Relaxed structures: NbWSSe3

Biaxial strain was applied to NbWSSe3 in the (0001) plane. Positive strain is tensile. The atoms and the rest of the lattice relaxed, so that the only stress is the imposed one.

NbWSSe3 (P3m1), relaxed in rVV10 (our DFT code):
{"group": "P3m1", "cell": {"a": 3.397, "c": 12.858}, "sites": [["Nb", "1c", "2/3", "1/3", 0.7409], ["S", "1b", "1/3", "2/3", 0.6214], ["Se", "1b", "1/3", "2/3", 0.8775], ["Se", "1c", "2/3", "1/3", 0.1229], ["Se", "1c", "2/3", "1/3", 0.3839], ["W", "1b", "1/3", "2/3", 0.2534]]}

NbWSSe3 (P3m1), relaxed in BEEF-vdW (VASP):
{"group": "P3m1", "cell": {"a": 3.375, "c": 13.585}, "sites": [["Nb", "1c", "2/3", "1/3", 0.7404], ["S", "1b", "1/3", "2/3", 0.6282], ["Se", "1b", "1/3", "2/3", 0.8689], ["Se", "1c", "2/3", "1/3", 0.1313], ["Se", "1c", "2/3", "1/3", 0.3771], ["W", "1b", "1/3", "2/3", 0.2542]]}

NbWSSe3 (P3m1), relaxed in HSE06+D3(BJ) (our DFT code):
{"group": "P3m1", "cell": {"a": 3.284, "c": 12.247}, "sites": [["Nb", "1c", "2/3", "1/3", 0.7421], ["S", "1b", "1/3", "2/3", 0.6177], ["Se", "1b", "1/3", "2/3", 0.8822], ["Se", "1c", "2/3", "1/3", 0.1181], ["Se", "1c", "2/3", "1/3", 0.3873], ["W", "1b", "1/3", "2/3", 0.2526]]}

NbWSSe3 (P3m1), -1.6% biaxial strain in the (0001) plane, relaxed in r2SCAN+D3(BJ) (our DFT code):
{"group": "P3m1", "cell": {"a": 3.294, "c": 12.817}, "sites": [["Nb", "1c", "2/3", "1/3", 0.7411], ["S", "1b", "1/3", "2/3", 0.621], ["Se", "1b", "1/3", "2/3", 0.8768], ["Se", "1c", "2/3", "1/3", 0.1239], ["Se", "1c", "2/3", "1/3", 0.3835], ["W", "1b", "1/3", "2/3", 0.2537]]}

NbWSSe3 (P3m1), -1.6% biaxial strain in the (0001) plane, relaxed in rVV10 (our DFT code):
{"group": "P3m1", "cell": {"a": 3.342, "c": 12.952}, "sites": [["Nb", "1c", "2/3", "1/3", 0.7407], ["S", "1b", "1/3", "2/3", 0.6205], ["Se", "1b", "1/3", "2/3", 0.8777], ["Se", "1c", "2/3", "1/3", 0.1225], ["Se", "1c", "2/3", "1/3", 0.3849], ["W", "1b", "1/3", "2/3", 0.2537]]}

NbWSSe3 (P3m1), -1.6% biaxial strain in the (0001) plane, relaxed in BEEF-vdW (VASP):
{"group": "P3m1", "cell": {"a": 3.321, "c": 13.678}, "sites": [["Nb", "1c", "2/3", "1/3", 0.74], ["S", "1b", "1/3", "2/3", 0.627], ["Se", "1b", "1/3", "2/3", 0.869], ["Se", "1c", "2/3", "1/3", 0.131], ["Se", "1c", "2/3", "1/3", 0.3783], ["W", "1b", "1/3", "2/3", 0.2547]]}

NbWSSe3 (P3m1), -1.6% biaxial strain in the (0001) plane, relaxed in HSE06+D3(BJ) (our DFT code):
{"group": "P3m1", "cell": {"a": 3.231, "c": 12.303}, "sites": [["Nb", "1c", "2/3", "1/3", 0.7419], ["S", "1b", "1/3", "2/3", 0.6163], ["Se", "1b", "1/3", "2/3", 0.8829], ["Se", "1c", "2/3", "1/3", 0.1173], ["Se", "1c", "2/3", "1/3", 0.3885], ["W", "1b", "1/3", "2/3", 0.2529]]}

NbWSSe3 (P3m1), -0.8% biaxial strain in the (0001) plane, relaxed in r2SCAN+D3(BJ) (our DFT code):
{"group": "P3m1", "cell": {"a": 3.321, "c": 12.781}, "sites": [["Nb", "1c", "2/3", "1/3", 0.7414], ["S", "1b", "1/3", "2/3", 0.6218], ["Se", "1b", "1/3", "2/3", 0.8768], ["Se", "1c", "2/3", "1/3", 0.124], ["Se", "1c", "2/3", "1/3", 0.3827], ["W", "1b", "1/3", "2/3", 0.2534]]}

NbWSSe3 (P3m1), -0.8% biaxial strain in the (0001) plane, relaxed in rVV10 (our DFT code):
{"group": "P3m1", "cell": {"a": 3.37, "c": 12.904}, "sites": [["Nb", "1c", "2/3", "1/3", 0.7409], ["S", "1b", "1/3", "2/3", 0.621], ["Se", "1b", "1/3", "2/3", 0.8776], ["Se", "1c", "2/3", "1/3", 0.1226], ["Se", "1c", "2/3", "1/3", 0.3844], ["W", "1b", "1/3", "2/3", 0.2535]]}

NbWSSe3 (P3m1), -0.8% biaxial strain in the (0001) plane, relaxed in BEEF-vdW (VASP):
{"group": "P3m1", "cell": {"a": 3.348, "c": 13.627}, "sites": [["Nb", "1c", "2/3", "1/3", 0.7406], ["S", "1b", "1/3", "2/3", 0.628], ["Se", "1b", "1/3", "2/3", 0.8694], ["Se", "1c", "2/3", "1/3", 0.1307], ["Se", "1c", "2/3", "1/3", 0.3773], ["W", "1b", "1/3", "2/3", 0.254]]}

NbWSSe3 (P3m1), -0.8% biaxial strain in the (0001) plane, relaxed in HSE06+D3(BJ) (our DFT code):
{"group": "P3m1", "cell": {"a": 3.257, "c": 12.273}, "sites": [["Nb", "1c", "2/3", "1/3", 0.742], ["S", "1b", "1/3", "2/3", 0.617], ["Se", "1b", "1/3", "2/3", 0.8826], ["Se", "1c", "2/3", "1/3", 0.1177], ["Se", "1c", "2/3", "1/3", 0.3879], ["W", "1b", "1/3", "2/3", 0.2528]]}

NbWSSe3 (P3m1), +0.8% biaxial strain in the (0001) plane, relaxed in r2SCAN+D3(BJ) (our DFT code):
{"group": "P3m1", "cell": {"a": 3.374, "c": 12.715}, "sites": [["Nb", "1c", "2/3", "1/3", 0.7415], ["S", "1b", "1/3", "2/3", 0.6228], ["Se", "1b", "1/3", "2/3", 0.8762], ["Se", "1c", "2/3", "1/3", 0.1246], ["Se", "1c", "2/3", "1/3", 0.3818], ["W", "1b", "1/3", "2/3", 0.2532]]}

NbWSSe3 (P3m1), +0.8% biaxial strain in the (0001) plane, relaxed in rVV10 (our DFT code):
{"group": "P3m1", "cell": {"a": 3.424, "c": 12.818}, "sites": [["Nb", "1c", "2/3", "1/3", 0.7409], ["S", "1b", "1/3", "2/3", 0.6219], ["Se", "1b", "1/3", "2/3", 0.8773], ["Se", "1c", "2/3", "1/3", 0.1231], ["Se", "1c", "2/3", "1/3", 0.3835], ["W", "1b", "1/3", "2/3", 0.2533]]}

NbWSSe3 (P3m1), +0.8% biaxial strain in the (0001) plane, relaxed in BEEF-vdW (VASP):
{"group": "P3m1", "cell": {"a": 3.402, "c": 13.547}, "sites": [["Nb", "1c", "2/3", "1/3", 0.7409], ["S", "1b", "1/3", "2/3", 0.6292], ["Se", "1b", "1/3", "2/3", 0.8693], ["Se", "1c", "2/3", "1/3", 0.131], ["Se", "1c", "2/3", "1/3", 0.3761], ["W", "1b", "1/3", "2/3", 0.2535]]}

NbWSSe3 (P3m1), +0.8% biaxial strain in the (0001) plane, relaxed in HSE06+D3(BJ) (our DFT code):
{"group": "P3m1", "cell": {"a": 3.31, "c": 12.221}, "sites": [["Nb", "1c", "2/3", "1/3", 0.742], ["S", "1b", "1/3", "2/3", 0.6183], ["Se", "1b", "1/3", "2/3", 0.8817], ["Se", "1c", "2/3", "1/3", 0.1186], ["Se", "1c", "2/3", "1/3", 0.3868], ["W", "1b", "1/3", "2/3", 0.2526]]}

NbWSSe3 (P3m1), +1.6% biaxial strain in the (0001) plane, relaxed in r2SCAN+D3(BJ) (our DFT code):
{"group": "P3m1", "cell": {"a": 3.401, "c": 12.685}, "sites": [["Nb", "1c", "2/3", "1/3", 0.7415], ["S", "1b", "1/3", "2/3", 0.6233], ["Se", "1b", "1/3", "2/3", 0.876], ["Se", "1c", "2/3", "1/3", 0.1249], ["Se", "1c", "2/3", "1/3", 0.3813], ["W", "1b", "1/3", "2/3", 0.2531]]}

NbWSSe3 (P3m1), +1.6% biaxial strain in the (0001) plane, relaxed in rVV10 (our DFT code):
{"group": "P3m1", "cell": {"a": 3.451, "c": 12.776}, "sites": [["Nb", "1c", "2/3", "1/3", 0.7409], ["S", "1b", "1/3", "2/3", 0.6223], ["Se", "1b", "1/3", "2/3", 0.8771], ["Se", "1c", "2/3", "1/3", 0.1233], ["Se", "1c", "2/3", "1/3", 0.3831], ["W", "1b", "1/3", "2/3", 0.2532]]}

NbWSSe3 (P3m1), +1.6% biaxial strain in the (0001) plane, relaxed in BEEF-vdW (VASP):
{"group": "P3m1", "cell": {"a": 3.429, "c": 13.513}, "sites": [["Nb", "1c", "2/3", "1/3", 0.7411], ["S", "1b", "1/3", "2/3", 0.6298], ["Se", "1b", "1/3", "2/3", 0.8692], ["Se", "1c", "2/3", "1/3", 0.1312], ["Se", "1c", "2/3", "1/3", 0.3754], ["W", "1b", "1/3", "2/3", 0.2533]]}

NbWSSe3 (P3m1), +1.6% biaxial strain in the (0001) plane, relaxed in HSE06+D3(BJ) (our DFT code):
{"group": "P3m1", "cell": {"a": 3.336, "c": 12.2}, "sites": [["Nb", "1c", "2/3", "1/3", 0.742], ["S", "1b", "1/3", "2/3", 0.6189], ["Se", "1b", "1/3", "2/3", 0.8814], ["Se", "1c", "2/3", "1/3", 0.119], ["Se", "1c", "2/3", "1/3", 0.3862], ["W", "1b", "1/3", "2/3", 0.2525]]}

NbWSSe3 (P3m1), +1.6% biaxial strain in the (0001) plane, other dimensions held, relaxed in r2SCAN+D3(BJ) (our DFT code):
{"group": "P3m1", "cell": {"a": 3.401, "c": 12.745}, "sites": [["Nb", "1c", "2/3", "1/3", 0.7414], ["S", "1b", "1/3", "2/3", 0.6237], ["Se", "1b", "1/3", "2/3", 0.8754], ["Se", "1c", "2/3", "1/3", 0.1255], ["Se", "1c", "2/3", "1/3", 0.3808], ["W", "1b", "1/3", "2/3", 0.2531]]}

NbWSSe3 (P3m1), +1.6% biaxial strain in the (0001) plane, other dimensions held, relaxed in rVV10 (our DFT code):
{"group": "P3m1", "cell": {"a": 3.451, "c": 12.859}, "sites": [["Nb", "1c", "2/3", "1/3", 0.7409], ["S", "1b", "1/3", "2/3", 0.623], ["Se", "1b", "1/3", "2/3", 0.8763], ["Se", "1c", "2/3", "1/3", 0.1241], ["Se", "1c", "2/3", "1/3", 0.3824], ["W", "1b", "1/3", "2/3", 0.2532]]}

NbWSSe3 (P3m1), +1.6% biaxial strain in the (0001) plane, other dimensions held, relaxed in BEEF-vdW (VASP):
{"group": "P3m1", "cell": {"a": 3.429, "c": 13.588}, "sites": [["Nb", "1c", "2/3", "1/3", 0.741], ["S", "1b", "1/3", "2/3", 0.6303], ["Se", "1b", "1/3", "2/3", 0.8684], ["Se", "1c", "2/3", "1/3", 0.132], ["Se", "1c", "2/3", "1/3", 0.3749], ["W", "1b", "1/3", "2/3", 0.2534]]}

NbWSSe3 (P3m1), +1.6% biaxial strain in the (0001) plane, other dimensions held, relaxed in HSE06+D3(BJ) (our DFT code):
{"group": "P3m1", "cell": {"a": 3.336, "c": 12.247}, "sites": [["Nb", "1c", "2/3", "1/3", 0.7421], ["S", "1b", "1/3", "2/3", 0.6194], ["Se", "1b", "1/3", "2/3", 0.8809], ["Se", "1c", "2/3", "1/3", 0.1194], ["Se", "1c", "2/3", "1/3", 0.3857], ["W", "1b", "1/3", "2/3", 0.2525]]}
